Relaxed structures: PrGaSe2

In PrGaSe2, every Ga atom was replaced by Al or In. Each began in the structure of PrGaSe2, and the atoms and the lattice relaxed within its symmetry.

PrGaSe2 (Pm), spin-polarized, relaxed in r2SCAN (VASP):
{"group": "Pm", "cell": {"a": 4.155, "b": 4.215, "c": 5.841, "beta": 109.88}, "sites": [["Ga", "1b", 0.3191, 0.5, 0.4165], ["Pr", "1a", 0.9969, 0, 0.0023], ["Se", "1a", 0.7134, 0, 0.4228], ["Se", "1b", 0.4354, 0.5, 0.8618]]}

PrInSe2 (started in Amm2), spin-polarized, relaxed in r2SCAN (VASP):
{"group": "Pm", "cell": {"a": 4.111, "b": 4.413, "c": 6.102, "beta": 109.67}, "sites": [["In", "1b", 0.2385, 0.5, 0.4195], ["Pr", "1a", 0.0243, 0, 0.9926], ["Se", "1a", 0.7341, 0, 0.412], ["Se", "1b", 0.4678, 0.5, 0.8794]]}

PrAlSe2 (Pm), held on the lattice of PrGaSe2, spin-polarized, relaxed in PBEsol (VASP):
{"group": "Pm", "cell": {"a": 4.026, "b": 4.179, "c": 5.744, "beta": 110.24}, "sites": [["Al", "1b", 0.3205, 0.5, 0.4211], ["Pr", "1a", 0.9937, 0, 0.9946], ["Se", "1a", 0.7172, 0, 0.421], ["Se", "1b", 0.4334, 0.5, 0.8668]]}

PrAlSe2 (Pm), held on the lattice of PrGaSe2, spin-polarized, relaxed in r2SCAN (VASP):
{"group": "Pm", "cell": {"a": 4.155, "b": 4.213, "c": 5.843, "beta": 109.87}, "sites": [["Al", "1b", 0.347, 0.5, 0.4258], ["Pr", "1a", 0.9875, 0, 0.9988], ["Se", "1a", 0.7053, 0, 0.4216], ["Se", "1b", 0.425, 0.5, 0.8573]]}
